Crystal record: TmEuCo12As7 (P-6)

The starting structure is that of Tm2Co12P7 (P-6), with the Tm on one of its sites replaced by Eu, and P replaced by As.

Method
VASP relaxed the atoms and the lattice in PBE+U, with PBE PAW potentials (Co, As, Eu, Tm_3), a 520 eV cutoff, Gaussian smearing of 0.1 eV, U = 6 eV on Eu f and 3×3×7 k-points along the computed cell's own vectors. The spins are collinear and spin–orbit coupling is left out, so no moment has an orbital part. An atom's moment is the part within a sphere round it, so the atoms' moments needn't add up to the cell's. In a test, such moments on V to Ni lay typically 0.2 to 0.4 μB from measured ordered moments. In a test, a search of spin orders like the one below ended with antiparallel spins for three in four known antiferromagnets, and with parallel ones for seven in eight ferromagnets.

Computing times, on virtual CPUs of a shared Intel Xeon server
Method | k-points | Work | Runs | Total CPU time
PBE+U (VASP) | 3×3×7 | 1 cell of 21 atoms, relaxed | 5 | 12 h
A total includes any relaxation, mostly from another method's geometry, and further runs for band edges, spin states, other properties or references, whose cells and meshes can differ.

The 4f electrons of Tm are frozen in the core, as in Tm³⁺, so no computed moment includes theirs. By Hund's rules the free ion has 7 μB, from spin and orbit together, and a crystal's field can lower that. The PBE+U formation energy is against the pure elements, each relaxed by the same method, and has no fitted corrections. In a test on known compounds, such values lay typically 0.05 eV per atom from measured enthalpies, and over 0.18 in one case of ten. It doesn't show whether the crystal is stable against other compounds.

Results
Net spin moment of the 21-atom cell, without the 4f electrons of Tm: PBE+U gives 1.23 μB
Formation energy: PBE+U gives −0.405 eV/atom
Volume: PBE+U gives 13.56 Å³ per atom

In PBE+U the state given has antiparallel spins that don't cancel, and no gap or one of under 0.1 eV. Its spins started with sizes of 2.5 μB on Co and 7 μB on Eu. The crystal was first relaxed from a start with the spin of Eu opposed to those of the 3d metals, and two other patterns of signs were then tried at that geometry. The first state is the one given. The nearest other had parallel spins, with a net moment of 12.81 μB for this cell, and lay within 1 meV per atom of Co or Eu of it, above or below. So small a difference leaves the true order open. The relaxation kept the symmetry of the atoms and their starting spins. Any distortions of under 0.02 Å were then averaged out.

Structure
The crystal is hexagonal, P-6 (No. 174), with a = 9.387 Å, c = 3.732 Å. These and the sites are of the conventional cell, and the computed one has 21 atoms.

Element | Site | Position | Spin moment in PBE+U, without the 4f electrons of Tm (μB)
Co | 3j | 0.2828, 0.0483, 0 | −0.48
Co | 3k | 0.3902, 0.2908, 1/2 | −0.24
Co | 3j | 0.0578, 0.5441, 0 | −0.33
Co | 3k | 0.2078, 0.4408, 1/2 | −0.99
As | 1c | 1/3, 2/3, 0 | 0.03
As | 3k | 0.4459, 0.0739, 1/2 | 0.01
As | 3j | 0.2190, 0.2630, 0 | 0.00
Eu | 1b | 0, 0, 1/2 | 6.67
Tm | 1e | 2/3, 1/3, 0 | 0.02